Relaxed structures: SnSTe

In a sheet of SnSTe, every Sn atom was replaced by V, Hf, W or Pb. Each began in the structure of SnSTe, and the atoms and the in-plane lattice relaxed within its symmetry.

A sheet of SnSTe, relaxed in PBE (GPAW):
3
Lattice="3.8809 0 0 -1.9404 3.3609 0 0 0 16.3224" pbc="T T F"
S 0 2.241 6.499
Sn 0 0 7.921
Te 1.94 1.12 9.822

A sheet of VSTe, spin-polarized, relaxed in PBE (GPAW):
3
Lattice="3.4729 0 0 -1.7365 3.0076 0 0 0 16.2023" pbc="T T F"
S 0 2.005 6.583
V 0 0 7.802
Te 1.736 1.003 9.687

A sheet of WSTe, unstable to distortion according to a learned potential, relaxed in PBE (GPAW):
3
Lattice="3.3221 0 0 -1.661 2.877 0 0 0 16.2983" pbc="T T F"
S 0 1.918 6.417
W 0 0 7.893
Te 1.661 0.959 9.9

A sheet of PbSTe, unstable to distortion according to a learned potential, relaxed in PBE (GPAW):
3
Lattice="3.8036 0 0 -1.9018 3.294 0 0 0 16.4364" pbc="T T F"
S 0 2.196 6.258
Pb 0 0 7.793
Te 1.902 1.098 10.355

A sheet of PbSTe, held on the lattice of SnSTe, relaxed in PBE (GPAW) (doubtful):
3
Lattice="3.8807 0 0 -1.9403 3.3608 0 0 0 16.3224" pbc="T T F"
S 0 2.241 6.274
Pb 0 0 7.783
Te 1.94 1.12 10.186
